Relaxed structures: Ge9Si26P

A second P atom was put on Si sites at different distances from the first, in P-doped GeSi3. All runs used one cell of 36 atoms, in which the atoms and the lattice relaxed.

Ge9Si26P (R3m), relaxed in r2SCAN:
{"group": "R3m", "cell": {"a": 11.622, "c": 19.041}, "sites": [["Ge", "3a", 0, 0, 0.035], ["Ge", "3a", 0, 0, 0.3676], ["Ge", "3a", 0, 0, 0.7017], ["Ge", "18c", 0.0005, 0.3327, 0.3683], ["P", "3a", 0, 0, 0.9077], ["Si", "3a", 0, 0, 0.2412], ["Si", "3a", 0, 0, 0.5754], ["Si", "9b", 0.2214, 0.1107, 0.2007], ["Si", "9b", 0.2215, 0.1107, 0.7449], ["Si", "9b", 0.2215, 0.1108, 0.5348], ["Si", "9b", 0.2215, 0.4431, 0.7428], ["Si", "9b", 0.2216, 0.1108, 0.4111], ["Si", "9b", 0.2219, 0.4438, 0.5357], ["Si", "18c", 0.0009, 0.3339, 0.9085]]}

Ge9Si26P (R3m), relaxed in PBEsol:
{"group": "R3m", "cell": {"a": 11.61, "c": 18.975}, "sites": [["Ge", "3a", 0, 0, 0.035], ["Ge", "3a", 0, 0, 0.3676], ["Ge", "3a", 0, 0, 0.7018], ["Ge", "18c", 0.0006, 0.3326, 0.3684], ["P", "3a", 0, 0, 0.9076], ["Si", "3a", 0, 0, 0.241], ["Si", "3a", 0, 0, 0.5753], ["Si", "9b", 0.2213, 0.1106, 0.2006], ["Si", "9b", 0.2213, 0.1107, 0.7451], ["Si", "9b", 0.2214, 0.1107, 0.5349], ["Si", "9b", 0.2215, 0.443, 0.7427], ["Si", "9b", 0.2215, 0.1108, 0.4111], ["Si", "9b", 0.2221, 0.4442, 0.536], ["Si", "18c", 0.0011, 0.3341, 0.9084]]}

Ge9Si25P2 (Cm), close pair, relaxed in r2SCAN:
{"group": "Cm", "cell": {"a": 14.479, "b": 11.517, "c": 9.241, "beta": 104.58}, "sites": [["Ge", "2a", 0.04, 0, 0.6443], ["Ge", "2a", 0.2013, 0.5, 0.9526], ["Ge", "2a", 0.3673, 0, 0.2994], ["Ge", "4b", 0.0327, 0.3308, 0.6285], ["Ge", "4b", 0.2048, 0.1684, 0.9689], ["Ge", "4b", 0.366, 0.3369, 0.2997], ["P", "2a", 0.2342, 0.5, 0.5482], ["P", "2a", 0.4199, 0.5, 0.7738], ["Si", "2a", 0.0755, 0.5, 0.0847], ["Si", "2a", 0.0912, 0, 0.2508], ["Si", "2a", 0.1278, 0.5, 0.686], ["Si", "2a", 0.2419, 0, 0.4283], ["Si", "2a", 0.3017, 0, 0.0344], ["Si", "2a", 0.4245, 0, 0.908], ["Si", "2a", 0.4672, 0.5, 0.3783], ["Si", "4b", 0.0779, 0.1658, 0.0951], ["Si", "4b", 0.0877, 0.3333, 0.239], ["Si", "4b", 0.1356, 0.1691, 0.7054], ["Si", "4b", 0.2345, 0.3356, 0.4175], ["Si", "4b", 0.2578, 0.1707, 0.5788], ["Si", "4b", 0.3028, 0.3373, 0.0335], ["Si", "4b", 0.4085, 0.1713, 0.7582], ["Si", "4b", 0.431, 0.3382, 0.9162], ["Si", "4b", 0.4644, 0.1684, 0.3649]]}

Ge9Si25P2 (Cm), close pair, relaxed in PBEsol:
{"group": "Cm", "cell": {"a": 14.367, "b": 11.551, "c": 9.207, "beta": 104.71}, "sites": [["Ge", "2a", 0.0368, 0, 0.6421], ["Ge", "2a", 0.2028, 0.5, 0.9536], ["Ge", "2a", 0.367, 0, 0.299], ["Ge", "4b", 0.0342, 0.3319, 0.628], ["Ge", "4b", 0.2042, 0.1678, 0.9683], ["Ge", "4b", 0.3661, 0.3356, 0.2993], ["P", "2a", 0.2451, 0.5, 0.5562], ["P", "2a", 0.4133, 0.5, 0.7714], ["Si", "2a", 0.076, 0.5, 0.0845], ["Si", "2a", 0.0905, 0, 0.2508], ["Si", "2a", 0.1311, 0.5, 0.6872], ["Si", "2a", 0.2415, 0, 0.4284], ["Si", "2a", 0.3013, 0, 0.0337], ["Si", "2a", 0.4246, 0, 0.9078], ["Si", "2a", 0.4654, 0.5, 0.3763], ["Si", "4b", 0.0778, 0.1653, 0.0961], ["Si", "4b", 0.0879, 0.3344, 0.2389], ["Si", "4b", 0.134, 0.1681, 0.7048], ["Si", "4b", 0.2355, 0.3343, 0.4196], ["Si", "4b", 0.2573, 0.1693, 0.5787], ["Si", "4b", 0.3023, 0.3358, 0.0333], ["Si", "4b", 0.4088, 0.1696, 0.7579], ["Si", "4b", 0.4299, 0.3357, 0.9151], ["Si", "4b", 0.4644, 0.1677, 0.3645]]}

Ge9Si25P2 (Cm), middle pair, relaxed in r2SCAN:
{"group": "Cm", "cell": {"a": 14.324, "b": 11.683, "c": 9.184, "beta": 105.46}, "sites": [["Ge", "2a", 0.0336, 0, 0.9672], ["Ge", "2a", 0.2043, 0.5, 0.2995], ["Ge", "2a", 0.3676, 0, 0.6322], ["Ge", "4b", 0.0353, 0.3319, 0.9633], ["Ge", "4b", 0.2029, 0.166, 0.3006], ["Ge", "4b", 0.3674, 0.3332, 0.6333], ["P", "2a", 0.1329, 0.5, 0.0317], ["P", "2a", 0.4054, 0.5, 0.0945], ["Si", "2a", 0.0761, 0.5, 0.4239], ["Si", "2a", 0.0893, 0, 0.5784], ["Si", "2a", 0.2411, 0, 0.7589], ["Si", "2a", 0.2546, 0.5, 0.9079], ["Si", "2a", 0.3009, 0, 0.3661], ["Si", "2a", 0.4251, 0, 0.2423], ["Si", "2a", 0.4637, 0.5, 0.7011], ["Si", "4b", 0.0755, 0.1653, 0.4257], ["Si", "4b", 0.0903, 0.3338, 0.5741], ["Si", "4b", 0.133, 0.1669, 0.0362], ["Si", "4b", 0.2401, 0.3323, 0.7601], ["Si", "4b", 0.2566, 0.1656, 0.9099], ["Si", "4b", 0.3009, 0.3326, 0.3649], ["Si", "4b", 0.4087, 0.1662, 0.0909], ["Si", "4b", 0.4254, 0.3326, 0.2416], ["Si", "4b", 0.4664, 0.1654, 0.6976]]}

Ge9Si25P2 (Cm), middle pair, relaxed in PBEsol:
{"group": "Cm", "cell": {"a": 14.277, "b": 11.675, "c": 9.166, "beta": 105.28}, "sites": [["Ge", "2a", 0.0328, 0, 0.9676], ["Ge", "2a", 0.2051, 0.5, 0.2993], ["Ge", "2a", 0.3675, 0, 0.632], ["Ge", "4b", 0.0356, 0.3323, 0.9627], ["Ge", "4b", 0.2033, 0.1659, 0.301], ["Ge", "4b", 0.3673, 0.3329, 0.6333], ["P", "2a", 0.1328, 0.5, 0.0325], ["P", "2a", 0.4047, 0.5, 0.0951], ["Si", "2a", 0.0765, 0.5, 0.4236], ["Si", "2a", 0.0891, 0, 0.579], ["Si", "2a", 0.2408, 0, 0.7591], ["Si", "2a", 0.2547, 0.5, 0.9078], ["Si", "2a", 0.3014, 0, 0.366], ["Si", "2a", 0.4257, 0, 0.242], ["Si", "2a", 0.4631, 0.5, 0.7015], ["Si", "4b", 0.0755, 0.165, 0.4262], ["Si", "4b", 0.0904, 0.3339, 0.5734], ["Si", "4b", 0.1327, 0.1668, 0.0368], ["Si", "4b", 0.2396, 0.3319, 0.7603], ["Si", "4b", 0.2565, 0.1653, 0.9101], ["Si", "4b", 0.3013, 0.3324, 0.3648], ["Si", "4b", 0.4085, 0.1661, 0.0907], ["Si", "4b", 0.4259, 0.3327, 0.241], ["Si", "4b", 0.4663, 0.1653, 0.697]]}

Ge9Si25P2 (Cm), far pair, relaxed in r2SCAN:
{"group": "Cm", "cell": {"a": 14.294, "b": 11.637, "c": 9.221, "beta": 105.27}, "sites": [["Ge", "2a", 0.1334, 0.5, 0.3673], ["Ge", "2a", 0.2986, 0, 0.7022], ["Ge", "2a", 0.4633, 0.5, 0.036], ["Ge", "4b", 0.1297, 0.1675, 0.3711], ["Ge", "4b", 0.2985, 0.3338, 0.6992], ["Ge", "4b", 0.4655, 0.1655, 0.0349], ["P", "2a", 0.0926, 0, 0.909], ["P", "2a", 0.4091, 0.5, 0.4245], ["Si", "2a", 0.0336, 0, 0.3024], ["Si", "2a", 0.0766, 0.5, 0.7562], ["Si", "2a", 0.2006, 0.5, 0.6322], ["Si", "2a", 0.2425, 0, 0.0933], ["Si", "2a", 0.2595, 0.5, 0.2381], ["Si", "2a", 0.3659, 0, 0.9672], ["Si", "2a", 0.4251, 0, 0.5758], ["Si", "4b", 0.0332, 0.3346, 0.2992], ["Si", "4b", 0.0757, 0.1661, 0.7582], ["Si", "4b", 0.0922, 0.3341, 0.909], ["Si", "4b", 0.2003, 0.166, 0.6346], ["Si", "4b", 0.2446, 0.333, 0.09], ["Si", "4b", 0.2563, 0.1664, 0.2421], ["Si", "4b", 0.3683, 0.3317, 0.9631], ["Si", "4b", 0.409, 0.1655, 0.4228], ["Si", "4b", 0.4262, 0.3331, 0.5739]]}

Ge9Si25P2 (Cm), far pair, relaxed in PBEsol:
{"group": "Cm", "cell": {"a": 14.252, "b": 11.611, "c": 9.214, "beta": 105.04}, "sites": [["Ge", "2a", 0.1338, 0.5, 0.3674], ["Ge", "2a", 0.2986, 0, 0.7025], ["Ge", "2a", 0.4633, 0.5, 0.036], ["Ge", "4b", 0.1294, 0.1678, 0.3716], ["Ge", "4b", 0.2985, 0.3338, 0.6991], ["Ge", "4b", 0.4656, 0.1652, 0.0352], ["P", "2a", 0.0927, 0, 0.9091], ["P", "2a", 0.4088, 0.5, 0.4244], ["Si", "2a", 0.0334, 0, 0.3022], ["Si", "2a", 0.0764, 0.5, 0.756], ["Si", "2a", 0.2006, 0.5, 0.6319], ["Si", "2a", 0.2418, 0, 0.0934], ["Si", "2a", 0.2602, 0.5, 0.238], ["Si", "2a", 0.3655, 0, 0.967], ["Si", "2a", 0.4254, 0, 0.576], ["Si", "4b", 0.0331, 0.335, 0.2989], ["Si", "4b", 0.0756, 0.1658, 0.7586], ["Si", "4b", 0.0926, 0.3342, 0.9089], ["Si", "4b", 0.2003, 0.166, 0.6347], ["Si", "4b", 0.2447, 0.3327, 0.0897], ["Si", "4b", 0.2563, 0.1666, 0.2424], ["Si", "4b", 0.3684, 0.3315, 0.9625], ["Si", "4b", 0.4087, 0.1654, 0.4228], ["Si", "4b", 0.4264, 0.3335, 0.5737]]}
